Relaxed structures: SnSi3C2Ge2

Hydrostatic pressure was applied to SnSi3C2Ge2. The atoms and the lattice relaxed at each pressure.

SnSi3C2Ge2 (Amm2), unstable to distortion according to a learned potential, relaxed in PBEsol (VASP):
{"group": "Amm2", "cell": {"a": 3.797, "b": 6.357, "c": 10.799}, "sites": [["C", "2a", 0, 0, 0.3727], ["C", "2a", 0, 0, 0.8698], ["Ge", "4e", 0.5, 0.2057, 0.1458], ["Si", "2b", 0.5, 0, 0.9378], ["Si", "4d", 0, 0.2468, 0.2761], ["Sn", "2b", 0.5, 0, 0.4759]]}

SnSi3C2Ge2 (Amm2), unstable to distortion according to a learned potential, relaxed in SCAN (VASP):
{"group": "Amm2", "cell": {"a": 3.787, "b": 6.407, "c": 10.801}, "sites": [["C", "2a", 0, 0, 0.3718], ["C", "2a", 0, 0, 0.8679], ["Ge", "4e", 0.5, 0.2049, 0.1451], ["Si", "2b", 0.5, 0, 0.9394], ["Si", "4d", 0, 0.2455, 0.2761], ["Sn", "2b", 0.5, 0, 0.4785]]}

SnSi3C2Ge2 (Amm2), at 1.5 GPa, relaxed in PBEsol (VASP):
{"group": "Amm2", "cell": {"a": 3.783, "b": 6.331, "c": 10.735}, "sites": [["C", "2a", 0, 0, 0.3729], ["C", "2a", 0, 0, 0.8702], ["Ge", "4e", 0.5, 0.2056, 0.1456], ["Si", "2b", 0.5, 0, 0.9377], ["Si", "4d", 0, 0.2469, 0.276], ["Sn", "2b", 0.5, 0, 0.4759]]}

SnSi3C2Ge2 (Amm2), at 1.5 GPa, relaxed in SCAN (VASP):
{"group": "Amm2", "cell": {"a": 3.771, "b": 6.384, "c": 10.739}, "sites": [["C", "2a", 0, 0, 0.3721], ["C", "2a", 0, 0, 0.8681], ["Ge", "4e", 0.5, 0.205, 0.1449], ["Si", "2b", 0.5, 0, 0.9394], ["Si", "4d", 0, 0.2454, 0.276], ["Sn", "2b", 0.5, 0, 0.4786]]}

SnSi3C2Ge2 (Amm2), at 3 GPa, relaxed in PBEsol (VASP):
{"group": "Amm2", "cell": {"a": 3.768, "b": 6.311, "c": 10.666}, "sites": [["C", "2a", 0, 0, 0.3731], ["C", "2a", 0, 0, 0.8707], ["Ge", "4e", 0.5, 0.2058, 0.1453], ["Si", "2b", 0.5, 0, 0.9379], ["Si", "4d", 0, 0.2471, 0.2758], ["Sn", "2b", 0.5, 0, 0.4759]]}

SnSi3C2Ge2 (Amm2), at 3 GPa, relaxed in SCAN (VASP):
{"group": "Amm2", "cell": {"a": 3.757, "b": 6.359, "c": 10.685}, "sites": [["C", "2a", 0, 0, 0.3723], ["C", "2a", 0, 0, 0.8685], ["Ge", "4e", 0.5, 0.205, 0.1447], ["Si", "2b", 0.5, 0, 0.9393], ["Si", "4d", 0, 0.2456, 0.2759], ["Sn", "2b", 0.5, 0, 0.4786]]}

SnSi3C2Ge2 (Amm2), at 6 GPa, relaxed in PBEsol (VASP):
{"group": "Amm2", "cell": {"a": 3.744, "b": 6.265, "c": 10.555}, "sites": [["C", "2a", 0, 0, 0.3735], ["C", "2a", 0, 0, 0.8716], ["Ge", "4e", 0.5, 0.206, 0.145], ["Si", "2b", 0.5, 0, 0.9379], ["Si", "4d", 0, 0.2474, 0.2756], ["Sn", "2b", 0.5, 0, 0.4758]]}

SnSi3C2Ge2 (Amm2), at 6 GPa, relaxed in SCAN (VASP):
{"group": "Amm2", "cell": {"a": 3.732, "b": 6.314, "c": 10.584}, "sites": [["C", "2a", 0, 0, 0.3727], ["C", "2a", 0, 0, 0.8692], ["Ge", "4e", 0.5, 0.205, 0.1445], ["Si", "2b", 0.5, 0, 0.9391], ["Si", "4d", 0, 0.2458, 0.2758], ["Sn", "2b", 0.5, 0, 0.4786]]}
